Relaxed structures: ScSbSTe2

Sheets with different numbers of (0001) layers were taken from layered ScSbSTe2, stacked as in the bulk. Indices refer to the conventional cell of the ordered crystal (R3m). Each sheet stands free in vacuum, and its atoms and in-plane lattice relaxed.

ScSbSTe2 (R3m), relaxed in r2SCAN+rVV10 (VASP):
{"group": "R3m", "cell": {"a": 4.041, "c": 29.311}, "sites": [["S", "3a", 0, 0, 0.009], ["Sb", "3a", 0, 0, 0.6072], ["Sc", "3a", 0, 0, 0.3897], ["Te", "3a", 0, 0, 0.2139], ["Te", "3a", 0, 0, 0.7802]]}

ScSbSTe2 (R3m), relaxed in optB88-vdW (CP2K):
{"group": "R3m", "cell": {"a": 4.09, "c": 29.579}, "sites": [["S", "3a", 0, 0, 0.0108], ["Sb", "3a", 0, 0, 0.6068], ["Sc", "3a", 0, 0, 0.3897], ["Te", "3a", 0, 0, 0.2126], ["Te", "3a", 0, 0, 0.7799]]}

A sheet of ScSbSTe2 (R3m), 1 layer, relaxed in PBE+D3(BJ) (VASP):
5
Lattice="4.0083 0 0 -2.0042 3.4713 0 0 0 19.8615" pbc="T T F"
Te 0 2.314 6.556
Sc 2.004 1.157 8.189
S 0 0 9.686
Sb 0 2.314 11.488
Te 2.004 1.157 13.29

A sheet of ScSbSTe2 (R3m), 1 layer, relaxed in optB88-vdW (CP2K):
5
Lattice="4.0871 0 0 -2.0435 3.5395 0 0 0 19.8615" pbc="T T F"
Te 0 2.36 6.541
Sc 2.044 1.18 8.148
S 0 0 9.64
Sb 0 2.36 11.529
Te 2.044 1.18 13.35

A sheet of ScSbSTe2 (R3m), 2 layers, relaxed in PBE+D3(BJ) (VASP):
10
Lattice="3.9973 0 0 -1.9986 3.4618 0 0 0 29.4317" pbc="T T F"
Te 0 2.308 6.447
Sc 1.999 1.154 8.125
S 0 0 9.572
Sb 0 2.308 11.437
Te 1.999 1.154 13.236
Te 0 0 16.196
Sc 0 2.308 17.855
S 1.999 1.154 19.315
Sb 0 0 21.141
Te 0 2.308 22.942

A sheet of ScSbSTe2 (R3m), 2 layers, relaxed in optB88-vdW (CP2K):
10
Lattice="4.0822 0 0 -2.0411 3.5353 0 0 0 29.4317" pbc="T T F"
Te 0 2.357 6.269
Sc 2.041 1.178 7.923
S 0 0 9.356
Sb 0 2.357 11.313
Te 2.041 1.178 13.127
Te 0 0 16.338
Sc 0 2.357 17.975
S 2.041 1.178 19.416
Sb 0 0 21.366
Te 0 2.357 23.183

A sheet of ScSbSTe2 (R3m), 3 layers, relaxed in PBE+D3(BJ) (VASP):
15
Lattice="3.9907 0 0 -1.9954 3.4561 0 0 0 39.0018" pbc="T T F"
Te 0 2.304 6.393
Sc 1.995 1.152 8.104
S 0 0 9.515
Sb 0 2.304 11.437
Te 1.995 1.152 13.234
Te 0 0 16.102
Sc 0 2.304 17.786
S 1.995 1.152 19.192
Sb 0 0 21.118
Te 0 2.304 22.912
Te 1.995 1.152 25.774
Sc 0 0 27.448
S 0 2.304 28.896
Sb 1.995 1.152 30.73
Te 0 0 32.534

A sheet of ScSbSTe2 (R3m), 3 layers, relaxed in optB88-vdW (CP2K):
15
Lattice="4.0784 0 0 -2.0392 3.532 0 0 0 39.0018" pbc="T T F"
Te 0 2.355 6.044
Sc 2.039 1.177 7.724
S 0 0 9.13
Sb 0 2.355 11.132
Te 2.039 1.177 12.946
Te 0 0 16.077
Sc 0 2.355 17.734
S 2.039 1.177 19.143
Sb 0 0 21.148
Te 0 2.355 22.959
Te 2.039 1.177 26.092
Sc 0 0 27.747
S 0 2.355 29.164
Sb 2.039 1.177 31.159
Te 0 0 32.978
